Relaxed structures: HfTiNbGa

In HfTiNbGa, a fraction x of the Hf atoms was replaced by Zr. Every composition used one cell of 12 atoms with 3 of these sites, and the atoms and the lattice relaxed.

HfTiNbGa (Cmm2), relaxed in r2SCAN (our DFT code):
{"group": "Cmm2", "cell": {"a": 4.756, "b": 4.761, "c": 6.319}, "sites": [["Ga", "2b", 0, 0.5, 0.2842], ["Hf", "2a", 0, 0, 0.0157], ["Nb", "2b", 0, 0.5, 0.7493], ["Ti", "2a", 0, 0, 0.514]]}

HfTiNbGa (Cmm2), relaxed in PBEsol (our DFT code):
{"group": "Cmm2", "cell": {"a": 4.726, "b": 4.73, "c": 6.219}, "sites": [["Ga", "2b", 0, 0.5, 0.7163], ["Hf", "2a", 0, 0, 0.9844], ["Nb", "2b", 0, 0.5, 0.2503], ["Ti", "2a", 0, 0, 0.4858]]}

HfTiNbGa (Cmm2), relaxed in BEEF-vdW (VASP):
{"group": "Cmm2", "cell": {"a": 4.782, "b": 4.784, "c": 6.333}, "sites": [["Ga", "2b", 0, 0.5, 0.7158], ["Hf", "2a", 0, 0, 0.9851], ["Nb", "2b", 0, 0.5, 0.2509], ["Ti", "2a", 0, 0, 0.4852]]}

HfTiNbGa (Cmm2), relaxed in HSE06 (our DFT code):
{"group": "Cmm2", "cell": {"a": 4.748, "b": 4.759, "c": 6.389}, "sites": [["Ga", "2b", 0, 0.5, 0.7129], ["Hf", "2a", 0, 0, 0.988], ["Nb", "2b", 0, 0.5, 0.2535], ["Ti", "2a", 0, 0, 0.4826]]}

Hf2ZrTi3Nb3Ga3 (Cmm2), relaxed in PBEsol (our DFT code):
{"group": "Cmm2", "cell": {"a": 4.733, "b": 14.215, "c": 6.221}, "sites": [["Ga", "2b", 0, 0.5, 0.716], ["Ga", "4e", 0, 0.1672, 0.7153], ["Hf", "4e", 0, 0.3325, 0.9848], ["Nb", "2b", 0, 0.5, 0.2506], ["Nb", "4e", 0, 0.167, 0.251], ["Ti", "2a", 0, 0, 0.4862], ["Ti", "4e", 0, 0.3337, 0.486], ["Zr", "2a", 0, 0, 0.9837]]}

Hf2ZrTi3Nb3Ga3 (Cmm2), relaxed in BEEF-vdW (VASP):
{"group": "Cmm2", "cell": {"a": 4.79, "b": 14.374, "c": 6.337}, "sites": [["Ga", "2b", 0, 0.5, 0.7154], ["Ga", "4e", 0, 0.1672, 0.7149], ["Hf", "4e", 0, 0.3325, 0.9855], ["Nb", "2b", 0, 0.5, 0.2512], ["Nb", "4e", 0, 0.167, 0.2517], ["Ti", "2a", 0, 0, 0.4853], ["Ti", "4e", 0, 0.3337, 0.4855], ["Zr", "2a", 0, 0, 0.9837]]}

Hf2ZrTi3Nb3Ga3 (Cmm2), relaxed in HSE06 (our DFT code):
{"group": "Cmm2", "cell": {"a": 4.762, "b": 14.263, "c": 6.39}, "sites": [["Ga", "2b", 0, 0.5, 0.7127], ["Ga", "4e", 0, 0.1672, 0.7118], ["Hf", "4e", 0, 0.3327, 0.9883], ["Nb", "2b", 0, 0.5, 0.2537], ["Nb", "4e", 0, 0.1672, 0.2543], ["Ti", "2a", 0, 0, 0.4825], ["Ti", "4e", 0, 0.3338, 0.4832], ["Zr", "2a", 0, 0, 0.9867]]}

HfZr2Ti3Nb3Ga3 (Cmm2), relaxed in PBEsol (our DFT code):
{"group": "Cmm2", "cell": {"a": 4.741, "b": 14.238, "c": 6.222}, "sites": [["Ga", "2b", 0, 0.5, 0.7144], ["Ga", "4e", 0, 0.1661, 0.7149], ["Hf", "2a", 0, 0, 0.9852], ["Nb", "2b", 0, 0.5, 0.2515], ["Nb", "4e", 0, 0.1663, 0.2513], ["Ti", "2a", 0, 0, 0.486], ["Ti", "4e", 0, 0.333, 0.4863], ["Zr", "4e", 0, 0.334, 0.9841]]}

HfZr2Ti3Nb3Ga3 (Cmm2), relaxed in BEEF-vdW (VASP):
{"group": "Cmm2", "cell": {"a": 4.797, "b": 14.398, "c": 6.342}, "sites": [["Ga", "2b", 0, 0.5, 0.7139], ["Ga", "4e", 0, 0.1661, 0.7144], ["Hf", "2a", 0, 0, 0.986], ["Nb", "2b", 0, 0.5, 0.2524], ["Nb", "4e", 0, 0.1663, 0.2521], ["Ti", "2a", 0, 0, 0.4856], ["Ti", "4e", 0, 0.333, 0.4856], ["Zr", "4e", 0, 0.334, 0.9843]]}

HfZr2Ti3Nb3Ga3 (Cmm2), relaxed in HSE06 (our DFT code):
{"group": "Cmm2", "cell": {"a": 4.767, "b": 14.277, "c": 6.39}, "sites": [["Ga", "2a", 0, 0, 0.2892], ["Ga", "4e", 0, 0.3338, 0.2884], ["Hf", "2b", 0, 0.5, 0.0115], ["Nb", "2a", 0, 0, 0.7451], ["Nb", "4e", 0, 0.3339, 0.7455], ["Ti", "2b", 0, 0.5, 0.5161], ["Ti", "4e", 0, 0.1671, 0.5169], ["Zr", "4e", 0, 0.166, 0.0129]]}

ZrTiNbGa (Cmm2), relaxed in r2SCAN (our DFT code) (doubtful: two programs disagree under PBEsol):
{"group": "Cmm2", "cell": {"a": 4.779, "b": 4.78, "c": 6.351}, "sites": [["Ga", "2b", 0, 0.5, 0.7119], ["Nb", "2b", 0, 0.5, 0.2537], ["Ti", "2a", 0, 0, 0.4868], ["Zr", "2a", 0, 0, 0.9845]]}

ZrTiNbGa (Cmm2), relaxed in PBEsol (our DFT code) (doubtful: two programs disagree under PBEsol):
{"group": "Cmm2", "cell": {"a": 4.748, "b": 4.753, "c": 6.225}, "sites": [["Ga", "2b", 0, 0.5, 0.714], ["Nb", "2b", 0, 0.5, 0.252], ["Ti", "2a", 0, 0, 0.4864], ["Zr", "2a", 0, 0, 0.9846]]}

ZrTiNbGa (Cmm2), relaxed in BEEF-vdW (VASP):
{"group": "Cmm2", "cell": {"a": 4.804, "b": 4.807, "c": 6.348}, "sites": [["Ga", "2b", 0, 0.5, 0.7134], ["Nb", "2b", 0, 0.5, 0.253], ["Ti", "2a", 0, 0, 0.4857], ["Zr", "2a", 0, 0, 0.9848]]}

ZrTiNbGa (Cmm2), relaxed in HSE06 (our DFT code):
{"group": "Cmm2", "cell": {"a": 4.762, "b": 4.771, "c": 6.393}, "sites": [["Ga", "2b", 0, 0.5, 0.7106], ["Nb", "2b", 0, 0.5, 0.2552], ["Ti", "2a", 0, 0, 0.4836], ["Zr", "2a", 0, 0, 0.9875]]}
